Relaxed structures: HfS2

In HfS2, a fraction x of the S atoms was replaced by Se. Every composition used one cell of 6 atoms with 4 of these sites, and the atoms and the lattice relaxed.

HfS2 (C2/m), relaxed in PBE+D3(BJ) (GPAW):
{"group": "C2/m", "cell": {"a": 6.242, "b": 3.607, "c": 5.746, "beta": 90.01}, "sites": [["Hf", "2a", 0, 0, 0], ["S", "4i", 0.1667, 0.5, 0.2537]]}

HfSeS (C2/m), relaxed in PBE+D3(BJ) (GPAW):
{"group": "C2/m", "cell": {"a": 13.369, "b": 3.664, "c": 6.329, "beta": 117.35}, "sites": [["Hf", "4i", 0.2494, 0.5, 0.7538], ["S", "4i", 0.1292, 0, 0.7974], ["Se", "4i", 0.1143, 0.5, 0.2865]]}

HfSe2 (C2/m), relaxed in PBE+D3(BJ) (GPAW):
{"group": "C2/m", "cell": {"a": 6.43, "b": 3.719, "c": 6.066, "beta": 90.03}, "sites": [["Hf", "2a", 0, 0, 0], ["Se", "4i", 0.1667, 0.5, 0.2618]]}
